Relaxed structures: RbNbCl6

In RbNbCl6, one Cl atom in 24 was replaced by S, Se or I. All runs used one cell of 32 atoms, in which the atoms and the lattice relaxed.

RbNbCl6 (R-3m), relaxed in PBEsol:
{"group": "R-3m", "cell": {"a": 9.613, "c": 8.608}, "sites": [["Cl", "18h", 0.1032, 0.5516, 0.3255], ["Nb", "3b", 0, 0, 0.5], ["Rb", "3a", 0, 0, 0]]}

S substituting for Cl in RbNbCl6 (R-3m), 1 in 24, spin-polarized, relaxed in PBEsol:
32
Lattice="-9.563 0.0362 0.0313 4.8128 -8.2637 -0.0313 -4.8286 2.7878 11.56" pbc="T T T"
Rb 4.754 -8.23 0.047
Cl -4.828 -4.615 0.042
Cl -3.168 -1.738 0.042
Cl -6.48 -1.744 0.146
Nb -4.78 -2.725 1.449
Cl -3.077 -3.709 2.724
Cl 3.245 -7.358 2.923
Rb 0.18 -5.589 2.854
Cl -6.394 -3.703 2.855
Cl -4.74 -0.839 2.855
Cl -3.009 -7.247 2.995
Cl 0.021 -1.999 2.995
Nb -9.439 -0.036 4.4
S -7.684 -1.049 5.543
Cl -1.648 -4.534 5.716
Cl -4.624 -6.399 5.783
Rb -4.643 -2.805 5.751
Cl -1.521 -1.023 5.783
Cl -7.924 -4.447 5.902
Cl -4.86 0.858 5.902
Nb -0.075 -5.442 7.205
Cl -9.691 -3.472 8.555
Cl -6.589 1.901 8.555
Cl -4.909 -4.565 8.711
Cl -3.251 -1.693 8.711
Rb -9.691 0.11 8.733
Cl -12.82 1.917 8.669
Cl -6.571 -1.691 8.79
Nb -4.89 -2.662 10.105
Cl -3.195 -3.64 11.421
Cl -6.51 -3.644 11.494
Cl -4.849 -0.768 11.494

Se substituting for Cl in RbNbCl6 (R-3m), 1 in 24, spin-polarized, relaxed in PBEsol:
32
Lattice="-9.514 0.0358 0.0471 4.7881 -8.4169 -0.0613 -4.8224 2.869 11.5481" pbc="T T T"
Rb 4.705 -8.362 -0.043
Cl -1.787 -6.405 -0.021
Cl -5.086 -4.55 0.01
Cl -3.081 -1.903 0.051
Cl -6.356 -1.49 0.261
Nb -4.767 -2.729 1.476
Cl -3.222 -4.031 2.673
Cl -5.969 -7.104 2.82
Rb 0.191 -5.528 2.849
Cl -0.374 -1.821 2.832
Cl -6.504 -3.489 2.884
Cl -4.382 -0.94 2.948
Cl -2.81 -7.539 3.185
Nb -9.535 -0.039 4.433
Se -7.47 -0.905 5.373
Cl -1.667 -4.821 5.643
Rb -4.593 -3.135 5.727
Cl -4.991 -6.584 5.825
Cl -4.41 0.992 5.847
Cl -1.302 -1.289 5.907
Cl -7.923 -4.306 6.044
Nb -0.04 -5.58 7.179
Cl -6.507 1.679 8.395
Cl -0.378 -3.716 8.573
Cl -3.355 -1.735 8.631
Cl -6.681 -1.806 8.735
Cl -4.944 -4.636 8.76
Rb -9.734 0.245 8.818
Cl -12.733 2.047 8.795
Nb -4.966 -2.675 10.079
Cl -3.304 -3.679 11.426
Cl -4.823 -0.735 11.39

I substituting for Cl in RbNbCl6 (R-3m), 1 in 24, relaxed in PBEsol:
32
Lattice="-11.1342 0.7202 0.2661 6.1908 -9.2824 -0.2661 -6.0816 3.5112 10.7948" pbc="T T T"
Cl -0.896 -7.132 0.144
Cl 0.785 -4.221 0.144
Cl -7.399 -1.436 0.914
Nb -5.414 -2.582 1.414
Cl -3.43 -3.728 1.913
Cl -3.697 -7.343 2.434
Cl -0.433 -1.689 2.434
Rb 1.389 -6.51 2.602
Cl 4.202 -8.134 2.756
Cl -6.552 -3.843 3.057
Cl -4.892 -0.966 3.057
Nb -11.19 0.752 4.233
Cl -0.982 -5.141 4.591
Rb -3.879 -3.469 5.218
I -9.086 -0.462 5.306
Cl -4.856 -6.707 5.507
Cl -1.563 -1.004 5.507
Cl -8.924 -4.353 5.821
Cl -5.636 1.342 5.821
Nb 0.212 -5.83 6.528
Cl -5.885 -4.213 7.837
Cl -11.258 -2.999 7.762
Cl -4.238 -1.36 7.837
Cl -7.975 2.687 7.762
Rb -13.011 1.804 8.397
Cl -7.525 -1.363 8.542
Cl -15.914 3.48 8.993
Nb -5.689 -2.424 9.404
Cl -3.748 -3.544 10.294
Rb -0.915 -5.18 10.482
Cl -12.021 -0.688 10.569
Cl -10.359 2.192 10.569
